Relaxed structures: HfGe2BiO8

Films of HfGe2BiO8 with (100) faces were cut to different thicknesses. Each has the bulk's composition, and bare surfaces. The in-plane lattice was held at the bulk's, and all atoms relaxed.

HfGe2BiO8 (I-4m2), relaxed in PBEsol:
{"group": "I-4m2", "cell": {"a": 6.831, "c": 6.376}, "sites": [["Bi", "2a", 0, 0, 0], ["Ge", "2b", 0, 0, 0.5], ["Ge", "2c", 0, 0.5, 0.25], ["Hf", "2d", 0, 0.5, 0.75], ["O", "8i", 0, 0.1932, 0.6833], ["O", "8i", 0, 0.3237, 0.0493]]}

HfGe2BiO8 (I-4m2), relaxed in r2SCAN+D3(BJ):
{"group": "I-4m2", "cell": {"a": 6.807, "c": 6.368}, "sites": [["Bi", "2a", 0, 0, 0], ["Ge", "2b", 0, 0, 0.5], ["Ge", "2c", 0, 0.5, 0.25], ["Hf", "2d", 0, 0.5, 0.75], ["O", "8i", 0, 0.1932, 0.6816], ["O", "8i", 0, 0.3227, 0.052]]}

The (100) surface of HfGe2BiO8 (I-4m2), 3.4 Å film, relaxed in r2SCAN:
12
Lattice="6.8254 0 0 0 6.3779 0 0 0 15.6394" pbc="T T F"
O 3.413 1.194 6.512
O 0 0.295 6.551
Ge 0 1.546 7.82
O 1.178 2.878 7.82
Bi 3.413 2.856 7.82
O 5.647 2.878 7.82
Hf 0 5.14 7.82
O 2.083 5.22 7.82
O 4.742 5.22 7.82
Ge 3.413 6.361 7.82
O 0 0.295 9.088
O 3.413 1.194 9.128

The (100) surface of HfGe2BiO8 (I-4m2), 3.4 Å film, relaxed in PBEsol:
12
Lattice="6.8311 0 0 0 6.3757 0 0 0 15.6394" pbc="T T F"
O 0 0.274 6.545
O 3.416 1.209 6.501
Ge 0 1.535 7.82
O 1.172 2.891 7.82
Bi 3.416 2.876 7.82
O 5.659 2.891 7.82
Hf 0 5.123 7.82
O 2.086 5.207 7.82
O 4.745 5.207 7.82
Ge 3.416 6.371 7.82
O 0 0.274 9.095
O 3.416 1.209 9.139

The (100) surface of HfGe2BiO8 (I-4m2), 3.4 Å film, relaxed in r2SCAN+D3(BJ):
12
Lattice="6.8069 0 0 0 6.3678 0 0 0 15.6394" pbc="T T F"
O 3.403 1.199 6.511
O 0 0.289 6.551
Ge 0 1.538 7.82
O 1.173 2.875 7.82
Bi 3.403 2.861 7.82
O 5.634 2.875 7.82
Hf 0 5.121 7.82
O 2.079 5.21 7.82
O 4.727 5.21 7.82
Ge 3.403 6.357 7.82
O 0 0.289 9.088
O 3.403 1.199 9.128

The (100) surface of HfGe2BiO8 (I-4m2), 6.8 Å film, relaxed in r2SCAN:
24
Lattice="6.8254 0 0 0 6.3779 0 0 0 19.0549" pbc="T T F"
O 0 0.15 6.617
O 3.413 1.261 6.556
Ge 0 1.53 7.66
O 1.173 2.882 7.654
O 5.652 2.882 7.654
Ge 3.413 0.018 7.759
Bi 3.413 3.124 7.837
O 2.102 5.217 7.806
O 4.724 5.217 7.806
Hf 0 4.846 7.919
O 0 0.39 9.062
O 3.413 1.184 9.146
O 0 4.373 9.909
O 3.413 3.579 9.992
Hf 3.413 1.658 11.136
O 1.311 2.028 11.249
O 5.514 2.028 11.249
Bi 0 6.313 11.218
Ge 0 3.207 11.296
Ge 3.413 4.719 11.395
O 2.24 6.071 11.401
O 4.586 6.071 11.401
O 3.413 3.339 12.437
O 0 4.45 12.499

The (100) surface of HfGe2BiO8 (I-4m2), 6.8 Å film, relaxed in PBEsol:
24
Lattice="6.8311 0 0 0 6.3757 0 0 0 19.0549" pbc="T T F"
O 0 0.132 6.6
O 3.416 1.276 6.552
Ge 0 1.527 7.637
O 1.17 2.897 7.628
O 5.661 2.897 7.628
Ge 3.416 0.023 7.756
O 2.104 5.203 7.797
O 4.727 5.203 7.797
Bi 3.416 3.134 7.85
Hf 0 4.833 7.909
O 0 0.377 9.042
O 3.416 1.188 9.158
O 0 4.376 9.897
O 3.416 3.564 10.013
Hf 3.416 1.646 11.146
Bi 0 6.322 11.205
O 1.312 2.015 11.258
O 5.519 2.015 11.258
Ge 0 3.211 11.299
Ge 3.416 4.715 11.418
O 2.246 6.084 11.426
O 4.585 6.084 11.426
O 3.416 3.32 12.455
O 0 4.464 12.503

The (100) surface of HfGe2BiO8 (I-4m2), 6.8 Å film, relaxed in r2SCAN+D3(BJ):
24
Lattice="6.8069 0 0 0 6.3678 0 0 0 19.0549" pbc="T T F"
O 0 0.148 6.617
O 3.403 1.26 6.556
Ge 0 1.525 7.661
O 1.171 2.877 7.657
O 5.636 2.877 7.657
Ge 3.403 0.021 7.76
Bi 3.403 3.122 7.84
O 2.096 5.208 7.811
O 4.711 5.208 7.811
Hf 0 4.836 7.92
O 0 0.389 9.063
O 3.403 1.183 9.146
O 0 4.367 9.909
O 3.403 3.573 9.992
Hf 3.403 1.652 11.135
O 1.308 2.025 11.244
O 5.499 2.025 11.244
Bi 0 6.306 11.215
Ge 0 3.205 11.295
Ge 3.403 4.709 11.394
O 2.233 6.061 11.398
O 4.574 6.061 11.398
O 3.403 3.332 12.438
O 0 4.444 12.499

The (100) surface of HfGe2BiO8 (I-4m2), 10.2 Å film, relaxed in r2SCAN:
36
Lattice="6.8254 0 0 0 6.3779 0 0 0 22.4704" pbc="T T F"
O 0 0.132 6.608
O 3.413 1.2 6.571
Ge 0 1.535 7.621
O 1.17 2.881 7.629
O 5.655 2.881 7.629
Bi 3.413 3.052 7.831
Ge 3.413 6.364 7.806
Hf 0 4.851 7.932
O 2.09 5.204 7.864
O 4.735 5.204 7.864
O 0 0.432 9.044
O 3.413 1.168 9.168
O 0 4.397 9.933
O 3.413 3.517 10.018
Bi 0 0.106 11.235
Hf 3.413 1.613 11.235
O 1.31 2.068 11.235
O 5.515 2.068 11.235
Ge 0 3.229 11.235
Ge 3.413 4.782 11.235
O 2.196 6.054 11.235
O 4.629 6.054 11.235
O 3.413 3.517 12.453
O 0 4.397 12.538
O 3.413 1.168 13.302
O 0 0.432 13.427
Hf 0 4.851 14.539
Bi 3.413 3.052 14.639
O 2.09 5.204 14.606
O 4.735 5.204 14.606
Ge 3.413 6.364 14.664
Ge 0 1.535 14.85
O 1.17 2.881 14.841
O 5.655 2.881 14.841
O 0 0.132 15.862
O 3.413 1.2 15.9

The (100) surface of HfGe2BiO8 (I-4m2), 10.2 Å film, relaxed in PBEsol:
36
Lattice="6.8311 0 0 0 6.3757 0 0 0 22.4704" pbc="T T F"
O 0 0.114 6.591
O 3.416 1.219 6.555
Ge 0 1.529 7.605
O 1.167 2.895 7.608
O 5.664 2.895 7.608
Bi 3.416 3.066 7.836
O 2.096 5.186 7.842
O 4.735 5.186 7.842
Ge 3.416 6.369 7.794
Hf 0 4.841 7.925
O 0 0.414 9.025
O 3.416 1.173 9.166
O 0 4.404 9.926
O 3.416 3.502 10.022
Bi 0 0.106 11.235
Hf 3.416 1.608 11.235
O 1.317 2.064 11.235
O 5.514 2.064 11.235
Ge 0 3.228 11.235
Ge 3.416 4.784 11.235
O 2.204 6.068 11.235
O 4.627 6.068 11.235
O 3.416 3.502 12.448
O 0 4.404 12.545
O 3.416 1.173 13.304
O 0 0.414 13.446
Hf 0 4.841 14.546
Bi 3.416 3.066 14.635
O 2.096 5.186 14.628
O 4.735 5.186 14.628
Ge 3.416 6.369 14.677
Ge 0 1.529 14.866
O 1.167 2.895 14.862
O 5.664 2.895 14.862
O 0 0.114 15.879
O 3.416 1.219 15.915

The (100) surface of HfGe2BiO8 (I-4m2), 10.2 Å film, relaxed in r2SCAN+D3(BJ):
36
Lattice="6.8069 0 0 0 6.3678 0 0 0 22.4704" pbc="T T F"
O 0 0.13 6.613
O 3.403 1.199 6.575
Ge 0 1.53 7.628
O 1.167 2.876 7.638
O 5.639 2.876 7.638
Bi 3.403 3.052 7.837
Ge 3.403 6.357 7.813
Hf 0 4.84 7.937
O 2.084 5.196 7.875
O 4.723 5.196 7.875
O 0 0.431 9.05
O 3.403 1.167 9.172
O 0 4.392 9.936
O 3.403 3.512 10.019
Bi 0 0.104 11.235
Hf 3.403 1.611 11.235
O 1.307 2.064 11.235
O 5.5 2.064 11.235
Ge 0 3.223 11.235
Ge 3.403 4.775 11.235
O 2.188 6.044 11.235
O 4.619 6.044 11.235
O 3.403 3.512 12.451
O 0 4.392 12.534
O 3.403 1.167 13.298
O 0 0.431 13.42
Hf 0 4.84 14.534
Bi 3.403 3.052 14.633
O 2.084 5.196 14.595
O 4.723 5.196 14.595
Ge 3.403 6.357 14.658
Ge 0 1.53 14.843
O 1.167 2.876 14.833
O 5.639 2.876 14.833
O 0 0.13 15.857
O 3.403 1.199 15.895
